Sc8SeS5Te6 (Pm)

This crystal was modelled from Bi4Se3Te3 (R3m) by replacing 83.3% of the Se by S in an ordered pattern, then replacing Bi by Sc.

How was it computed?
We optimised the atoms and lattice with plane-wave r2SCAN+D3(BJ) in VASP, keeping the symmetry. We then ran the hybrid HSE06+D3(BJ) (VASP) on the result.

Computing times, on virtual CPUs of a shared Intel Xeon server
Method | k-points | One run
r2SCAN+D3(BJ) (VASP) | 8×5×2 | 7.9 min on 12 CPUs
HSE06+D3(BJ) (VASP) | 5×3×1 | 25 min on 16 CPUs
One run is the wall time to compute the 20-atom cell from scratch, at fixed geometry with those k-points, plus any analysis of its bands, orbitals and charges, which differs between methods.

Spin-orbit coupling is left out of the properties listed below, though the crystal holds Te. The formation energy's elemental references include the S8 molecule.

Where are the atoms?
The crystal is monoclinic (Pm). Its primitive cell in extended XYZ format, in Å:
20
Lattice="3.8713 0 0 0 -6.7032 -0.0013 0 -2.2373 -19.1948" pbc="T T T"
S 1.936 -3.351 -17.477
S 0 -6.705 -17.475
S 0 -4.473 -4.851
S 1.936 -5.591 -7.664
S 0 -2.237 -7.651
Se 1.936 -1.121 -4.688
Te 1.936 -3.354 -10.941
Te 0 -6.706 -10.934
Te 1.936 -5.579 -1.567
Te 0 -2.236 -1.559
Te 1.936 -5.587 -14.197
Te 0 -2.235 -14.195
Sc 0 -2.234 -19.072
Sc 1.936 -5.587 -19.063
Sc 1.936 -3.385 -5.997
Sc 0 -6.678 -6.017
Sc 0 -4.466 -9.251
Sc 1.936 -1.126 -9.244
Sc 0 -4.468 -15.887
Sc 1.936 -7.821 -15.888

What does the calculation predict?
Property | Method and value
Band gap (eV) | r2SCAN+D3(BJ) gives 0.04, HSE06+D3(BJ) gives 0.36
Formation energy (eV/atom) | r2SCAN+D3(BJ) gives −1.748
Volume per atom (Å³) | r2SCAN+D3(BJ) gives 24.90

The r2SCAN+D3(BJ) gap is so narrow that the bands may be crossed or inverted.